Relaxed structures: CdHg3S3Se

In CdHg3S3Se, one Hg atom in 12 (next to 1 S and 3 Se) was replaced by Al or Bi. All runs used one cell of 32 atoms, in which the atoms and the lattice relaxed.

CdHg3S3Se (R3m), relaxed in r2SCAN (VASP):
{"group": "R3m", "cell": {"a": 4.233, "c": 41.496}, "sites": [["Cd", "3a", 0, 0, 0.2511], ["Hg", "3a", 0, 0, 0.5029], ["Hg", "3a", 0, 0, 0.7471], ["Hg", "3a", 0, 0, 0.9987], ["S", "3a", 0, 0, 0.1895], ["S", "3a", 0, 0, 0.6855], ["S", "3a", 0, 0, 0.9366], ["Se", "3a", 0, 0, 0.4384]]}

CdHg3S3Se (R3m), relaxed in SG4 (VASP):
{"group": "R3m", "cell": {"a": 4.198, "c": 41.141}, "sites": [["Cd", "3a", 0, 0, 0.2511], ["Hg", "3a", 0, 0, 0.503], ["Hg", "3a", 0, 0, 0.747], ["Hg", "3a", 0, 0, 0.9987], ["S", "3a", 0, 0, 0.1894], ["S", "3a", 0, 0, 0.6855], ["S", "3a", 0, 0, 0.9367], ["Se", "3a", 0, 0, 0.4385]]}

Al substituting for Hg (next to 1 S and 3 Se) in CdHg3S3Se (R3m), 1 in 12, relaxed in r2SCAN (VASP):
{"group": "R3m", "cell": {"a": 8.458, "c": 41.288}, "sites": [["Al", "3a", 0, 0, 0.7524], ["Cd", "3a", 0, 0, 0.2499], ["Cd", "9b", 0.0003, 0.5002, 0.2487], ["Hg", "3a", 0, 0, 0.5017], ["Hg", "3a", 0, 0, 0.9925], ["Hg", "9b", 0.012, 0.506, 0.7535], ["Hg", "9b", 0.1671, 0.3342, 0.8339], ["Hg", "9b", 0.1679, 0.3357, 0.3312], ["S", "3a", 0, 0, 0.3128], ["S", "3a", 0, 0, 0.5637], ["S", "3a", 0, 0, 0.8076], ["S", "9b", 0.0005, 0.5003, 0.5631], ["S", "9b", 0.0031, 0.5016, 0.3106], ["S", "9b", 0.1676, 0.3353, 0.148], ["Se", "3a", 0, 0, 0.0586], ["Se", "9b", 0.1785, 0.357, 0.3979]]}

Al substituting for Hg (next to 1 S and 3 Se) in CdHg3S3Se (R3m), 1 in 12, relaxed in PBEsol (VASP):
{"group": "R3m", "cell": {"a": 8.387, "c": 40.975}, "sites": [["Al", "3a", 0, 0, 0.2476], ["Cd", "3a", 0, 0, 0.7503], ["Cd", "9b", 0.0006, 0.5003, 0.7513], ["Hg", "3a", 0, 0, 0.0061], ["Hg", "3a", 0, 0, 0.4979], ["Hg", "9b", 0.0008, 0.5004, 0.4995], ["Hg", "9b", 0.0027, 0.5014, 0.0026], ["Hg", "9b", 0.1711, 0.3422, 0.5798], ["S", "3a", 0, 0, 0.1917], ["S", "3a", 0, 0, 0.436], ["S", "3a", 0, 0, 0.6875], ["S", "9b", 0.0024, 0.5012, 0.1852], ["S", "9b", 0.1669, 0.3338, 0.7704], ["S", "9b", 0.1676, 0.3353, 0.0227], ["Se", "3a", 0, 0, 0.9406], ["Se", "9b", 0.021, 0.5105, 0.936]]}

Al substituting for Hg (next to 1 S and 3 Se) in CdHg3S3Se (R3m), 1 in 12, relaxed in SG4 (VASP):
{"group": "R3m", "cell": {"a": 8.385, "c": 40.95}, "sites": [["Al", "3a", 0, 0, 0.2476], ["Cd", "3a", 0, 0, 0.7502], ["Cd", "9b", 0.0006, 0.5003, 0.7513], ["Hg", "3a", 0, 0, 0.0068], ["Hg", "3a", 0, 0, 0.4979], ["Hg", "9b", 0.0007, 0.5003, 0.4996], ["Hg", "9b", 0.0026, 0.5013, 0.0024], ["Hg", "9b", 0.1719, 0.3438, 0.5797], ["S", "3a", 0, 0, 0.1917], ["S", "3a", 0, 0, 0.436], ["S", "3a", 0, 0, 0.6874], ["S", "9b", 0.0024, 0.5012, 0.1852], ["S", "9b", 0.1668, 0.3337, 0.7705], ["S", "9b", 0.1679, 0.3358, 0.0227], ["Se", "3a", 0, 0, 0.9411], ["Se", "9b", 0.0212, 0.5106, 0.9358]]}

Bi substituting for Hg (next to 1 S and 3 Se) in CdHg3S3Se (R3m), 1 in 12, relaxed in r2SCAN (VASP):
{"group": "R3m", "cell": {"a": 8.503, "c": 42.081}, "sites": [["Bi", "3a", 0, 0, 0.2471], ["Cd", "3a", 0, 0, 0.7503], ["Cd", "9b", 0.0007, 0.5003, 0.7515], ["Hg", "3a", 0, 0, 0.003], ["Hg", "3a", 0, 0, 0.4976], ["Hg", "9b", 0.0037, 0.5019, 0.0069], ["Hg", "9b", 0.0069, 0.5035, 0.4973], ["Hg", "9b", 0.1707, 0.3414, 0.5785], ["S", "3a", 0, 0, 0.18], ["S", "3a", 0, 0, 0.4361], ["S", "3a", 0, 0, 0.6893], ["S", "9b", 0.0011, 0.5006, 0.185], ["S", "9b", 0.0019, 0.5009, 0.4358], ["S", "9b", 0.0029, 0.5015, 0.6902], ["Se", "3a", 0, 0, 0.939], ["Se", "9b", 0.1732, 0.3464, 0.2741]]}

Bi substituting for Hg (next to 1 S and 3 Se) in CdHg3S3Se (R3m), 1 in 12, relaxed in PBEsol (VASP):
{"group": "R3m", "cell": {"a": 8.432, "c": 41.705}, "sites": [["Bi", "3a", 0, 0, 0.7527], ["Cd", "3a", 0, 0, 0.2496], ["Cd", "9b", 0.1668, 0.3336, 0.5819], ["Hg", "3a", 0, 0, 0.5023], ["Hg", "3a", 0, 0, 0.9965], ["Hg", "9b", 0.0091, 0.5045, 0.7549], ["Hg", "9b", 0.1683, 0.3365, 0.3269], ["Hg", "9b", 0.1699, 0.3398, 0.836], ["S", "3a", 0, 0, 0.3106], ["S", "3a", 0, 0, 0.5638], ["S", "3a", 0, 0, 0.8196], ["S", "9b", 0.1672, 0.3344, 0.1485], ["S", "9b", 0.1674, 0.3348, 0.8974], ["S", "9b", 0.1678, 0.3357, 0.6432], ["Se", "3a", 0, 0, 0.0607], ["Se", "9b", 0.0163, 0.5081, 0.0592]]}

Bi substituting for Hg (next to 1 S and 3 Se) in CdHg3S3Se (R3m), 1 in 12, relaxed in SG4 (VASP):
{"group": "R3m", "cell": {"a": 8.429, "c": 41.674}, "sites": [["Bi", "3a", 0, 0, 0.7528], ["Cd", "3a", 0, 0, 0.2496], ["Cd", "9b", 0.1669, 0.3337, 0.5819], ["Hg", "3a", 0, 0, 0.5023], ["Hg", "3a", 0, 0, 0.9964], ["Hg", "9b", 0.0092, 0.5046, 0.755], ["Hg", "9b", 0.1683, 0.3366, 0.3268], ["Hg", "9b", 0.17, 0.34, 0.8359], ["S", "3a", 0, 0, 0.3107], ["S", "3a", 0, 0, 0.5638], ["S", "3a", 0, 0, 0.8196], ["S", "9b", 0.1673, 0.3345, 0.1485], ["S", "9b", 0.1674, 0.3349, 0.8974], ["S", "9b", 0.1678, 0.3356, 0.6432], ["Se", "3a", 0, 0, 0.0606], ["Se", "9b", 0.0162, 0.5081, 0.0593]]}
